Relaxed structures: BeBr2

One point defect at a time was put into BeBr2: Br vacancy; Br interstitial. The perfect cell has 27 atoms. Its lattice was held, and the atoms relaxed.

BeBr2 (P3121), relaxed in PBE (VASP):
{"group": "P3_121", "cell": {"a": 6.248, "c": 7.11}, "sites": [["Be", "3a", 0, 0.5401, "2/3"], ["Br", "6c", 0.0868, 0.3861, 0.9149]]}

A neutral Br vacancy in BeBr2 (P3121), 27-atom cell, spin-polarized, relaxed in PBE (VASP):
26
Lattice="-3.1241 -5.4111 7.1101 6.2481 0 7.1101 -3.1241 5.4111 7.1101" pbc="T T T"
Be -1.324 2.382 4.949
Br 0.823 2.159 5.299
Be -1.539 -1.236 6.06
Br 0.629 -1.741 6.32
Br -2.452 3.24 6.626
Br 4.186 -0.634 7.897
Br -1.854 -0.606 8.162
Br 1.498 1.521 8.856
Be 2.406 -0.395 9
Be -3.454 -0.066 9.574
Br 1.233 -1.841 10
Br -1.595 3.891 10.021
Br 1.213 -5.085 11.422
Br -2.401 0.614 11.387
Br 4.177 0.306 11.654
Be -1.495 2.638 11.764
Be 1.719 -3.021 11.873
Br 0.592 2.093 12.423
Br 3.827 -3.103 12.477
Br 0.75 -2.121 13.638
Be -1.359 -2.454 14.216
Be 1.681 2.751 14.209
Br -2.089 -0.512 14.909
Br 1.313 1.33 15.855
Be -3.245 0.118 16.75
Br 1.528 -1.846 17.298

A neutral Br interstitial in BeBr2 (P3121), 27-atom cell, spin-polarized, relaxed in PBE (VASP):
28
Lattice="-3.1241 -5.4111 7.1101 6.2481 0 7.1101 -3.1241 5.4111 7.1101" pbc="T T T"
Be -1.391 2.458 4.688
Br 0.707 2.165 5.278
Br -2.317 3.176 6.545
Br 0.518 -1.654 6.589
Be -1.494 -2.604 6.957
Br -2.716 -0.786 7.116
Br 4.351 -0.499 7.743
Br -1.594 -3.867 8.789
Br 1.554 1.407 8.808
Be -3.342 -0.291 9.128
Be 3.025 -0.116 9.43
Br 1.791 -1.893 9.976
Br -1.387 -0.288 9.979
Br -1.651 3.656 10.183
Br 4.258 0.429 11.148
Br 0.749 -4.982 11.411
Be 1.692 -3.049 11.85
Be -1.437 2.687 12.19
Br -2.471 0.809 12.25
Br 3.714 -3.692 12.461
Br 0.705 2.19 12.522
Br 0.59 -2.07 13.493
Be -1.416 -2.591 14.237
Be 1.829 2.872 14.266
Br -1.906 -0.642 15.205
Br 1.699 1.572 16.031
Be -3.429 -0.123 16.681
Br 1.392 -1.59 17.224
